Computed properties of Zr6C2B (P-31m)

Zr6C2B was modelled from Zr6C2N (P-31m) by replacing N by B.

We optimised the atoms and lattice with plane-wave r2SCAN in our DFT code, keeping the symmetry. For comparison we relaxed it with the hybrid HSE06 (our DFT code) and PBEsol (our DFT code).

Computing times, on virtual CPUs of a shared AMD EPYC server
Method | k-points | One run
r2SCAN (our DFT code) | 6×6×6 | 48 s on 1 CPU
PBEsol (our DFT code) | 6×6×6 | 24 s on 1 CPU
rMS-RPBEl (VASP) | 6×6×6 | not given
r2SCAN+SOC (our DFT code) | 6×6×6 | 79 s on 1 CPU
HSE06 (our DFT code) | 6×6×6 | 56 s on 4 CPUs
HSE12s (our DFT code) | 6×6×6 | 58 s on 4 CPUs
One run is the wall time to compute the 9-atom cell from scratch, at fixed geometry with those k-points, plus any analysis of its bands, orbitals and charges, which differs between methods.

The formation energy's elemental references include diamond-cubic C. The resistivity is only the part that phonons cause in a perfect, ordered crystal, by the Boltzmann equation with harmonic phonons and no thermal expansion. In tests, half of 74 compounds measured 1.1 to 2 times r2SCAN's value, or 1.2 to 2.1 times PBEsol's, in part from their defects. A quarter measured more, carbides often several times as much, and a few about a third less than was computed. The mean over directions is the inverse of the mean conductivity, and is near a polycrystal's value. HSE06 tends to make a metal's bands too wide and its moments too large, so a GGA is often nearer to measurement. The density of states is a broadened average over interpolated bands, and can be 20% or more from the value at the Fermi level itself.

Trigonal, P-31m (No. 162), with a = 5.827 Å, c = 5.492 Å
C 2c (1/3, 2/3, 0)
B 1a (0, 0, 0)
Zr 6k (0, 0.3421, 0.233)

Property | Method and value
Formation energy (eV/atom) | r2SCAN gives −0.610, HSE06 gives −0.608, PBEsol gives −0.534
Volume per atom (Å³) | r2SCAN gives 17.94, HSE06 gives 17.80, PBEsol gives 17.33
Resistivity from phonons at 300 K (mean over directions), in μΩ cm | r2SCAN gives 35.7, PBEsol gives 37.1
Bulk modulus (GPa) | PBEsol gives 112
Density of states at E_F (states/eV per atom) | r2SCAN gives 0.65, HSE06 gives 0.44, PBEsol gives 0.77

It has no band gap in r2SCAN, and the states at the Fermi level are mainly Zr d. It has none in HSE06 or HSE12s either.

At 0 K, r2SCAN finds no imaginary vibration in a supercell of 72 atoms.